Relaxed structures: Ni3N

The amount of S in Ni3N was varied, by putting it in place of one N atom in cells of 24 and 16 atoms. In each cell the atoms and the lattice relaxed.

S substituting for N in Ni3N (P6322), 16.7% S, relaxed in r2SCAN:
{"group": "R32", "cell": {"a": 8.094, "c": 12.715}, "sites": [["N", "6c", 0, 0, 0.1719], ["N", "9d", 0, 0.3264, 0], ["Ni", "18f", 0.0847, 0.5585, 0.2566], ["Ni", "18f", 0.1063, 0.2181, 0.9126], ["Ni", "18f", 0.1069, 0.2234, 0.2527], ["S", "3b", 0, 0, 0.5]]}

S substituting for N in Ni3N (P6322), 16.7% S, relaxed in PBEsol:
{"group": "R32", "cell": {"a": 8.048, "c": 12.701}, "sites": [["N", "6c", 0, 0, 0.172], ["N", "9d", 0, 0.326, 0], ["Ni", "18f", 0.085, 0.5577, 0.2564], ["Ni", "18f", 0.1069, 0.2182, 0.9126], ["Ni", "18f", 0.1072, 0.2239, 0.2526], ["S", "3b", 0, 0, 0.5]]}

S substituting for N in Ni3N (P6322), 16.7% S, relaxed in r2SCAN+rVV10:
{"group": "R32", "cell": {"a": 8.068, "c": 12.664}, "sites": [["N", "6c", 0, 0, 0.1718], ["N", "9d", 0, 0.3267, 0], ["Ni", "18f", 0.0845, 0.5587, 0.2565], ["Ni", "18f", 0.1069, 0.2186, 0.9126], ["Ni", "18f", 0.1079, 0.2238, 0.2526], ["S", "3b", 0, 0, 0.5]]}

S substituting for N in Ni3N (P6322), 16.7% S, relaxed in HISS:
{"group": "R32", "cell": {"a": 8.028, "c": 12.748}, "sites": [["N", "6c", 0, 0, 0.1723], ["N", "9d", 0, 0.3227, 0], ["Ni", "18f", 0.0911, 0.5562, 0.2575], ["Ni", "18f", 0.0999, 0.2215, 0.2512], ["Ni", "18f", 0.1035, 0.2153, 0.9135], ["S", "3b", 0, 0, 0.5]]}

S substituting for N in Ni3N (P6322), 16.7% S, relaxed in HSE06:
{"group": "R32", "cell": {"a": 8.065, "c": 12.777}, "sites": [["N", "6c", 0, 0, 0.172], ["N", "9d", 0, 0.3239, 0], ["Ni", "18f", 0.0894, 0.5562, 0.2572], ["Ni", "18f", 0.1018, 0.222, 0.2517], ["Ni", "18f", 0.1042, 0.216, 0.9132], ["S", "3b", 0, 0, 0.5]]}

S substituting for N in Ni3N (P6322), 25% S, relaxed in r2SCAN:
{"group": "P312", "cell": {"a": 4.693, "c": 8.572}, "sites": [["N", "1d", "1/3", "2/3", 0.5], ["N", "2i", "2/3", "1/3", 0.2638], ["Ni", "6l", 0.003, 0.3343, 0.3789], ["Ni", "6l", 0.3252, 0.0336, 0.8648], ["S", "1c", "1/3", "2/3", 0]]}

S substituting for N in Ni3N (P6322), 25% S, relaxed in PBEsol:
{"group": "P312", "cell": {"a": 4.665, "c": 8.563}, "sites": [["N", "1d", "1/3", "2/3", 0.5], ["N", "2i", "2/3", "1/3", 0.2645], ["Ni", "6l", 0.0039, 0.3341, 0.3787], ["Ni", "6l", 0.3265, 0.0359, 0.8652], ["S", "1c", "1/3", "2/3", 0]]}

S substituting for N in Ni3N (P6322), 25% S, relaxed in r2SCAN+rVV10:
{"group": "P312", "cell": {"a": 4.678, "c": 8.537}, "sites": [["N", "1d", "1/3", "2/3", 0.5], ["N", "2i", "2/3", "1/3", 0.2639], ["Ni", "6l", 0.0031, 0.3329, 0.3789], ["Ni", "6l", 0.3248, 0.0339, 0.8651], ["S", "1c", "1/3", "2/3", 0]]}

S substituting for N in Ni3N (P6322), 25% S, relaxed in HISS:
{"group": "P312", "cell": {"a": 4.662, "c": 8.569}, "sites": [["N", "1d", "1/3", "2/3", 0.5], ["N", "2i", "2/3", "1/3", 0.2639], ["Ni", "6l", 0.0019, 0.3442, 0.3783], ["Ni", "6l", 0.3318, 0.0278, 0.8642], ["S", "1c", "1/3", "2/3", 0]]}

S substituting for N in Ni3N (P6322), 25% S, relaxed in HSE06:
{"group": "P312", "cell": {"a": 4.681, "c": 8.597}, "sites": [["N", "1d", "1/3", "2/3", 0.5], ["N", "2i", "2/3", "1/3", 0.2639], ["Ni", "6l", 0.0023, 0.3421, 0.3784], ["Ni", "6l", 0.3304, 0.0295, 0.8643], ["S", "1c", "1/3", "2/3", 0]]}
